Relaxed structures: ScPd2Sn

Films of ScPd2Sn with (110) faces were cut to different thicknesses. Each has the bulk's composition, and bare surfaces. The in-plane lattice was held at the bulk's, and all atoms relaxed.

The (110) surface of ScPd2Sn (Fm-3m), 4.6 Å film, relaxed in r2SCAN:
8
Lattice="4.6239 0 0 0 6.5392 0 0 0 15.2957" pbc="T T F"
Sn 2.312 0 6.454
Pd 0 1.593 6.639
Sc 2.312 3.27 6.562
Pd 0 4.946 6.639
Sc 0 0 8.733
Pd 2.312 1.677 8.657
Pd 2.312 4.862 8.657
Sn 0 3.27 8.841

The (110) surface of ScPd2Sn (Fm-3m), 4.6 Å film, relaxed in PBEsol:
8
Lattice="4.591 0 0 0 6.4927 0 0 0 15.2957" pbc="T T F"
Sn 2.296 0 6.456
Sc 2.296 3.246 6.539
Pd 0 1.572 6.655
Pd 0 4.921 6.655
Pd 2.296 1.675 8.641
Pd 2.296 4.818 8.641
Sc 0 0 8.756
Sn 0 3.246 8.84

The (110) surface of ScPd2Sn (Fm-3m), 4.6 Å film, relaxed in r2SCAN+SOC:
8
Lattice="4.6227 0 0 0 6.5374 0 0 0 15.2957" pbc="T T F"
Sn 2.311 0 6.454
Pd 0 1.592 6.64
Sc 2.311 3.269 6.56
Pd 0 4.945 6.64
Sc 0 0 8.736
Pd 2.311 1.677 8.656
Pd 2.311 4.861 8.656
Sn 0 3.269 8.841

The (110) surface of ScPd2Sn (Fm-3m), 6.9 Å film, relaxed in r2SCAN:
12
Lattice="4.6239 0 0 0 6.5392 0 0 0 17.5913" pbc="T T F"
Sn 2.312 0 6.44
Sc 2.312 3.27 6.48
Pd 0 1.598 6.622
Pd 0 4.941 6.622
Sc 0 0 8.796
Pd 2.312 1.701 8.796
Sn 0 3.27 8.796
Pd 2.312 4.838 8.796
Pd 0 1.598 10.97
Pd 0 4.941 10.97
Sc 2.312 3.27 11.111
Sn 2.312 0 11.152

The (110) surface of ScPd2Sn (Fm-3m), 6.9 Å film, relaxed in PBEsol:
12
Lattice="4.591 0 0 0 6.4927 0 0 0 17.5913" pbc="T T F"
Sn 2.296 0 6.467
Sc 2.296 3.246 6.484
Pd 0 1.586 6.633
Pd 0 4.906 6.633
Sc 0 0 8.796
Pd 2.296 1.695 8.796
Sn 0 3.246 8.796
Pd 2.296 4.798 8.796
Pd 0 1.586 10.958
Pd 0 4.906 10.958
Sn 2.296 0 11.125
Sc 2.296 3.246 11.108

The (110) surface of ScPd2Sn (Fm-3m), 6.9 Å film, relaxed in r2SCAN+SOC:
12
Lattice="4.6227 0 0 0 6.5374 0 0 0 17.5913" pbc="T T F"
Sn 2.311 0 6.441
Sc 2.311 3.269 6.48
Pd 0 1.597 6.622
Pd 0 4.94 6.622
Sc 0 0 8.796
Pd 2.311 1.701 8.796
Sn 0 3.269 8.796
Pd 2.311 4.836 8.796
Pd 0 1.597 10.97
Pd 0 4.94 10.97
Sc 2.311 3.269 11.112
Sn 2.311 0 11.151

The (110) surface of ScPd2Sn (Fm-3m), 9.2 Å film, relaxed in r2SCAN:
16
Lattice="4.6239 0 0 0 6.5392 0 0 0 19.887" pbc="T T F"
Sn 2.312 0 6.399
Sc 2.312 3.27 6.46
Pd 0 1.593 6.638
Pd 0 4.946 6.638
Pd 2.312 1.672 8.721
Pd 2.312 4.867 8.721
Sc 0 0 8.807
Sn 0 3.27 8.809
Sn 2.312 0 11.078
Sc 2.312 3.27 11.08
Pd 0 1.598 11.166
Pd 0 4.941 11.166
Pd 2.312 1.677 13.249
Pd 2.312 4.863 13.249
Sc 0 0 13.427
Sn 0 3.27 13.488

The (110) surface of ScPd2Sn (Fm-3m), 9.2 Å film, relaxed in PBEsol:
16
Lattice="4.591 0 0 0 6.4927 0 0 0 19.887" pbc="T T F"
Sn 2.296 0 6.431
Sc 2.296 3.246 6.462
Pd 0 1.586 6.662
Pd 0 4.907 6.662
Pd 2.296 1.672 8.722
Pd 2.296 4.821 8.722
Sc 0 0 8.815
Sn 0 3.246 8.834
Sn 2.296 0 11.053
Sc 2.296 3.246 11.072
Pd 0 1.575 11.165
Pd 0 4.918 11.165
Pd 2.296 1.661 13.225
Pd 2.296 4.832 13.225
Sc 0 0 13.425
Sn 0 3.246 13.456

The (110) surface of ScPd2Sn (Fm-3m), 9.2 Å film, relaxed in r2SCAN+SOC:
16
Lattice="4.6227 0 0 0 6.5374 0 0 0 19.887" pbc="T T F"
Sn 2.311 0 6.399
Sc 2.311 3.269 6.46
Pd 0 1.591 6.639
Pd 0 4.946 6.639
Pd 2.311 1.673 8.721
Pd 2.311 4.864 8.721
Sc 0 0 8.809
Sn 0 3.269 8.808
Sn 2.311 0 11.079
Sc 2.311 3.269 11.078
Pd 0 1.596 11.166
Pd 0 4.942 11.166
Pd 2.311 1.678 13.248
Pd 2.311 4.86 13.248
Sc 0 0 13.427
Sn 0 3.269 13.488

The (110) surface of ScPd2Sn (Fm-3m), 11.5 Å film, relaxed in r2SCAN:
20
Lattice="4.6239 0 0 0 6.5392 0 0 0 22.1826" pbc="T T F"
Sn 2.312 0 6.402
Sc 2.312 3.27 6.454
Pd 0 1.571 6.619
Pd 0 4.969 6.619
Pd 2.312 1.69 8.738
Sn 0 3.27 8.75
Pd 2.312 4.849 8.738
Sc 0 0 8.805
Sn 2.312 0 11.091
Pd 0 1.661 11.091
Sc 2.312 3.27 11.091
Pd 0 4.879 11.091
Sc 0 0 13.378
Pd 2.312 1.69 13.445
Sn 0 3.27 13.433
Pd 2.312 4.849 13.445
Pd 0 1.571 15.563
Pd 0 4.969 15.563
Sc 2.312 3.27 15.729
Sn 2.312 0 15.781

The (110) surface of ScPd2Sn (Fm-3m), 11.5 Å film, relaxed in PBEsol:
20
Lattice="4.591 0 0 0 6.4927 0 0 0 22.1826" pbc="T T F"
Sn 2.296 0 6.442
Sc 2.296 3.246 6.474
Pd 0 1.562 6.647
Pd 0 4.931 6.647
Sc 0 0 8.819
Pd 2.296 1.678 8.753
Sn 0 3.246 8.775
Pd 2.296 4.814 8.753
Sn 2.296 0 11.091
Pd 0 1.642 11.091
Sc 2.296 3.246 11.091
Pd 0 4.851 11.091
Sc 0 0 13.364
Pd 2.296 1.678 13.43
Sn 0 3.246 13.408
Pd 2.296 4.814 13.43
Pd 0 1.562 15.536
Pd 0 4.931 15.536
Sn 2.296 0 15.741
Sc 2.296 3.246 15.709

The (110) surface of ScPd2Sn (Fm-3m), 11.5 Å film, relaxed in r2SCAN+SOC:
20
Lattice="4.6227 0 0 0 6.5374 0 0 0 22.1826" pbc="T T F"
Sn 2.311 0 6.403
Sc 2.311 3.269 6.453
Pd 0 1.57 6.619
Pd 0 4.968 6.619
Pd 2.311 1.69 8.738
Sn 0 3.269 8.75
Pd 2.311 4.847 8.738
Sc 0 0 8.806
Sn 2.311 0 11.091
Pd 0 1.66 11.091
Sc 2.311 3.269 11.091
Pd 0 4.878 11.091
Sc 0 0 13.377
Pd 2.311 1.69 13.445
Sn 0 3.269 13.433
Pd 2.311 4.847 13.445
Pd 0 1.57 15.563
Pd 0 4.968 15.563
Sc 2.311 3.269 15.73
Sn 2.311 0 15.78
